Relaxed structures: Ca2Pt4ZnSi3

One point defect at a time was put into Ca2Pt4ZnSi3: Ca-on-Zn antisite; Pt vacancy (site 1 of 3); Pt vacancy (site 2 of 3). The perfect cell has 40 atoms. Its lattice was held, and the atoms relaxed.

A neutral Ca-on-Zn antisite in Ca2Pt4ZnSi3 (P-4m2), 40-atom cell, relaxed in r2SCAN:
{"group": "I-4m2", "cell": {"a": 8.399, "c": 19.976}, "sites": [["Ca", "2c", 0, 0.5, 0.25], ["Ca", "8i", 0, 0.2451, 0.3769], ["Ca", "8i", 0, 0.2528, 0.8747], ["Pt", "2a", 0, 0, 0], ["Pt", "2b", 0, 0, 0.5], ["Pt", "4f", 0, 0.5, 0.0009], ["Pt", "8g", 0.2494, 0.2494, 0.5], ["Pt", "8i", 0, 0.2317, 0.1795], ["Pt", "8i", 0, 0.254, 0.6803], ["Si", "8h", 0.2461, 0.2539, 0.75], ["Si", "8i", 0, 0.2505, 0.5636], ["Si", "8i", 0, 0.251, 0.0633], ["Zn", "2d", 0, 0.5, 0.75], ["Zn", "4e", 0, 0, 0.2562]]}

A neutral Ca-on-Zn antisite in Ca2Pt4ZnSi3 (P-4m2), 40-atom cell, relaxed in PBEsol:
{"group": "I-4m2", "cell": {"a": 8.327, "c": 20.021}, "sites": [["Ca", "2c", 0, 0.5, 0.25], ["Ca", "8i", 0, 0.2453, 0.3768], ["Ca", "8i", 0, 0.2528, 0.8747], ["Pt", "2a", 0, 0, 0], ["Pt", "2b", 0, 0, 0.5], ["Pt", "4f", 0, 0.5, 0.0012], ["Pt", "8g", 0.2499, 0.2499, 0.5], ["Pt", "8i", 0, 0.2313, 0.1799], ["Pt", "8i", 0, 0.2546, 0.6798], ["Si", "8h", 0.2457, 0.2543, 0.75], ["Si", "8i", 0, 0.2506, 0.5638], ["Si", "8i", 0, 0.2508, 0.0641], ["Zn", "2d", 0, 0.5, 0.75], ["Zn", "4e", 0, 0, 0.2569]]}

A neutral Pt vacancy (site 1 of 3) in Ca2Pt4ZnSi3 (P-4m2), 40-atom cell, relaxed in r2SCAN:
{"group": "I-4m2", "cell": {"a": 8.399, "c": 19.976}, "sites": [["Ca", "8i", 0, 0.2486, 0.1255], ["Ca", "8i", 0, 0.2514, 0.6261], ["Pt", "2b", 0, 0, 0.5], ["Pt", "4f", 0, 0.5, 0.0029], ["Pt", "8g", 0.2486, 0.2486, 0.5], ["Pt", "8i", 0, 0.2491, 0.3156], ["Pt", "8i", 0, 0.2497, 0.822], ["Si", "2c", 0, 0.5, 0.25], ["Si", "2d", 0, 0.5, 0.75], ["Si", "4e", 0, 0, 0.2491], ["Si", "8i", 0, 0.2476, 0.4334], ["Si", "8i", 0, 0.2512, 0.9403], ["Zn", "8h", 0.2454, 0.2546, 0.75]]}

A neutral Pt vacancy (site 1 of 3) in Ca2Pt4ZnSi3 (P-4m2), 40-atom cell, relaxed in PBEsol:
{"group": "I-4m2", "cell": {"a": 8.327, "c": 20.021}, "sites": [["Ca", "8i", 0, 0.2497, 0.1261], ["Ca", "8i", 0, 0.252, 0.6258], ["Pt", "2b", 0, 0, 0.5], ["Pt", "4f", 0, 0.5, 0.0028], ["Pt", "8g", 0.248, 0.248, 0.5], ["Pt", "8i", 0, 0.2487, 0.3157], ["Pt", "8i", 0, 0.2498, 0.8226], ["Si", "2c", 0, 0.5, 0.25], ["Si", "2d", 0, 0.5, 0.75], ["Si", "4e", 0, 0, 0.2487], ["Si", "8i", 0, 0.2473, 0.9406], ["Si", "8i", 0, 0.2476, 0.4329], ["Zn", "8h", 0.2448, 0.2552, 0.75]]}

A neutral Pt vacancy (site 2 of 3) in Ca2Pt4ZnSi3 (P-4m2), 40-atom cell, relaxed in r2SCAN:
{"group": "I-4m2", "cell": {"a": 8.399, "c": 19.976}, "sites": [["Ca", "8i", 0, 0.2495, 0.1233], ["Ca", "8i", 0, 0.2501, 0.6252], ["Pt", "2c", 0, 0.5, 0.25], ["Pt", "4e", 0, 0, 0.2525], ["Pt", "8h", 0.2492, 0.2507, 0.25], ["Pt", "8i", 0, 0.25, 0.928], ["Pt", "8i", 0, 0.2525, 0.4345], ["Si", "8g", 0.2466, 0.2466, 0], ["Si", "8i", 0, 0.2487, 0.8099], ["Si", "8i", 0, 0.2521, 0.3161], ["Zn", "2a", 0, 0, 0], ["Zn", "2b", 0, 0, 0.5], ["Zn", "4f", 0, 0.5, 0.5036]]}

A neutral Pt vacancy (site 2 of 3) in Ca2Pt4ZnSi3 (P-4m2), 40-atom cell, relaxed in PBEsol:
{"group": "I-4m2", "cell": {"a": 8.327, "c": 20.021}, "sites": [["Ca", "8i", 0, 0.2508, 0.8747], ["Ca", "8i", 0, 0.2512, 0.3734], ["Pt", "2b", 0, 0, 0.5], ["Pt", "4f", 0, 0.5, 0.5026], ["Pt", "8g", 0.2486, 0.2486, 0.5], ["Pt", "8i", 0, 0.2471, 0.6843], ["Pt", "8i", 0, 0.2504, 0.1774], ["Si", "8h", 0.246, 0.254, 0.25], ["Si", "8i", 0, 0.2479, 0.5667], ["Si", "8i", 0, 0.248, 0.0596], ["Zn", "2c", 0, 0.5, 0.25], ["Zn", "2d", 0, 0.5, 0.75], ["Zn", "4e", 0, 0, 0.246]]}
